Crystal record: RuCo2Ni2Si10 (R3m)

The starting structure is that of CoSi2 (Fm-3m), with 2/5 of the Co replaced by Ni and 1/5 of the Co replaced by Ru in one ordered arrangement.

How was it computed?
The geometry is from PBEsol (VASP, 450 eV cutoff) under symmetry constraints. Values from the machine-learned potential PET-OMat-S follow a separate relaxation.

Computing times, on virtual CPUs of a shared server
Method | k-points | One run
PBEsol (VASP) | 9×9×9 | 4.6 min on 8 CPUs
PET-OMat-S | n/a | under 1 s on 1 CPU
One run is the wall time to compute the 15-atom cell from scratch, at fixed geometry with those k-points, plus any analysis of its bands, orbitals and charges, which differs between methods.

A machine-learned potential finds that this structure, once disturbed, distorts and gains at least 6 meV per atom. The density of states is a broadened average over interpolated bands, and can be 20% or more from the value at the Fermi level itself. The properties listed below are for a state with no moment on Co or Ni.

What does the calculation predict?
Method | Formation energy (eV/atom) | Volume per atom (Å³) | Bulk modulus (GPa) | Density of states within 0.4 eV of E_F (states/eV per atom)
PBEsol | −0.505 | 13.08 | n/a | 0.27
PET-OMat-S | −0.394 | 13.45 | 152 | n/a

It has no band gap in PBEsol.

What is known of its stability?
At 0 K, PET-OMat-S finds it unstable, with imaginary vibration in a supercell of 60 atoms (down to 124i cm⁻¹).

Where are the atoms?
The crystal is trigonal, R3m (No. 160, hexagonal axes), with a = 3.781 Å, c = 47.564 Å. Its sites are Si 3a (0, 0, 0.9510), 3a (0, 0, 0.6504), 3a (0, 0, 0.5515), 3a (0, 0, 0.2507), 3a (0, 0, 0.1556), 3a (0, 0, 0.8526), 3a (0, 0, 0.7480), 3a (0, 0, 0.4460), 3a (0, 0, 0.3477), 3a (0, 0, 0.0468); Co 3a (0, 0, 0.9989), 3a (0, 0, 0.2032); Ni 3a (0, 0, 0.6012), 3a (0, 0, 0.3969); Ru 3a (0, 0, 0.7996).